Relaxed structures: HfMo2N3

Films of HfMo2N3 with (10-10) faces were cut to different thicknesses. Each has the bulk's composition, and bare surfaces. Indices refer to the conventional cell of the ordered crystal (P6322). On the hexagonal axes of the simpler crystal in which Mo and Hf aren't told apart, (10-10) is of the type {11-20}. The in-plane lattice was held at the bulk's, and all atoms relaxed.

The (10-10) surface of HfMo2N3 (P6322), 4.3 Å film, relaxed in r2SCAN:
12
Lattice="5.055 0 0 0 5.7385 0 0 0 15.8964" pbc="T T F"
Hf 0 1.435 6.516
N 1.585 2.898 6.566
N 3.47 5.71 6.566
Mo 0 4.304 6.781
Mo 2.527 4.304 7.704
N 0.931 0 7.948
N 4.124 2.869 7.948
Mo 2.527 1.435 8.192
Mo 0 1.435 9.115
N 3.47 0.029 9.331
N 1.585 2.84 9.331
Hf 0 4.304 9.381

The (10-10) surface of HfMo2N3 (P6322), 4.3 Å film, relaxed in PBEsol:
12
Lattice="5.0167 0 0 0 5.7159 0 0 0 15.8964" pbc="T T F"
Hf 0 1.429 6.492
N 1.578 2.891 6.591
N 3.439 5.683 6.591
Mo 0 4.287 6.77
Mo 2.508 4.287 7.753
N 0.9 0 7.948
N 4.117 2.858 7.948
Mo 2.508 1.429 8.143
Mo 0 1.429 9.127
N 3.439 0.033 9.305
N 1.578 2.825 9.305
Hf 0 4.287 9.404

The (10-10) surface of HfMo2N3 (P6322), 8.7 Å film, relaxed in r2SCAN:
24
Lattice="5.055 0 0 0 5.7385 0 0 0 20.2411" pbc="T T F"
Hf 0 1.435 6.466
N 1.589 2.885 6.601
N 3.466 5.723 6.601
Mo 0 4.304 6.711
Mo 2.527 4.304 7.703
N 0.875 0.07 7.819
N 4.18 2.799 7.819
Mo 2.527 1.435 7.976
Mo 0 1.435 9.307
N 1.702 2.871 9.395
Hf 0 4.304 9.403
N 3.353 5.737 9.395
N 0.826 0.001 10.846
Hf 2.527 1.435 10.838
N 4.229 2.868 10.846
Mo 2.527 4.304 10.934
Mo 0 4.304 12.265
N 1.652 2.94 12.422
N 3.403 5.668 12.422
Mo 0 1.435 12.538
Mo 2.527 1.435 13.53
N 0.939 0.015 13.64
N 4.116 2.854 13.64
Hf 2.527 4.304 13.775

The (10-10) surface of HfMo2N3 (P6322), 8.7 Å film, relaxed in PBEsol:
24
Lattice="5.0167 0 0 0 5.7159 0 0 0 20.2411" pbc="T T F"
Hf 0 1.429 6.496
N 1.578 2.878 6.639
N 3.439 5.695 6.639
Mo 0 4.287 6.74
Mo 2.508 4.287 7.782
N 0.867 0.065 7.858
N 4.15 2.793 7.858
Mo 2.508 1.429 7.969
Mo 0 1.429 9.349
N 3.327 0.005 9.394
N 1.69 2.853 9.394
Hf 0 4.287 9.413
Hf 2.508 1.429 10.828
N 4.198 2.863 10.847
N 0.819 5.711 10.847
Mo 2.508 4.287 10.892
Mo 0 4.287 12.272
N 1.642 2.923 12.383
N 3.375 5.651 12.383
Mo 0 1.429 12.459
Mo 2.508 1.429 13.501
N 0.931 0.02 13.602
N 4.086 2.837 13.602
Hf 2.508 4.287 13.745

The (10-10) surface of HfMo2N3 (P6322), 13.0 Å film, relaxed in r2SCAN:
36
Lattice="5.055 0 0 0 5.7385 0 0 0 24.5857" pbc="T T F"
Hf 0 1.435 6.442
N 1.587 2.88 6.575
N 3.468 5.728 6.575
Mo 0 4.304 6.688
Mo 2.527 4.304 7.686
N 0.872 0.081 7.801
N 4.183 2.788 7.801
Mo 2.527 1.435 7.963
Mo 0 1.435 9.346
N 1.703 2.891 9.352
Hf 0 4.304 9.365
N 3.352 5.717 9.352
Hf 2.527 1.435 10.808
N 4.218 2.878 10.826
N 0.837 5.73 10.826
Mo 2.527 4.304 10.916
N 3.393 0 12.293
Mo 0 1.435 12.333
N 1.662 2.869 12.293
Mo 0 4.304 12.253
Mo 2.527 1.435 13.669
N 0.837 0.009 13.76
N 4.218 2.86 13.76
Hf 2.527 4.304 13.777
N 3.352 0.022 15.234
Hf 0 1.435 15.22
N 1.703 2.847 15.234
Mo 0 4.304 15.24
Mo 2.527 4.304 16.623
N 4.183 2.95 16.785
N 0.872 5.658 16.785
Mo 2.527 1.435 16.899
Mo 0 1.435 17.898
N 3.468 0.011 18.01
N 1.587 2.858 18.01
Hf 0 4.304 18.144

The (10-10) surface of HfMo2N3 (P6322), 13.0 Å film, relaxed in PBEsol:
36
Lattice="5.0167 0 0 0 5.7159 0 0 0 24.5857" pbc="T T F"
Hf 0 1.429 6.489
N 1.577 2.875 6.634
N 3.44 5.699 6.634
Mo 0 4.287 6.739
Mo 2.508 4.287 7.788
N 0.863 0.07 7.857
N 4.154 2.788 7.857
Mo 2.508 1.429 7.971
Mo 0 1.429 9.385
N 1.69 2.861 9.376
Hf 0 4.287 9.4
N 3.327 5.712 9.376
Hf 2.508 1.429 10.831
N 4.19 2.861 10.849
N 0.826 5.712 10.849
Mo 2.508 4.287 10.896
N 3.373 0 12.293
Mo 0 1.429 12.321
N 1.643 2.858 12.293
Mo 0 4.287 12.265
N 0.826 0.004 13.737
Mo 2.508 1.429 13.69
N 4.19 2.854 13.737
Hf 2.508 4.287 13.755
N 3.327 0.004 15.21
Hf 0 1.429 15.186
N 1.69 2.854 15.21
Mo 0 4.287 15.2
Mo 2.508 4.287 16.615
N 4.154 2.928 16.729
N 0.863 5.646 16.729
Mo 2.508 1.429 16.798
Mo 0 1.429 17.847
N 3.44 0.017 17.951
N 1.577 2.841 17.951
Hf 0 4.287 18.096
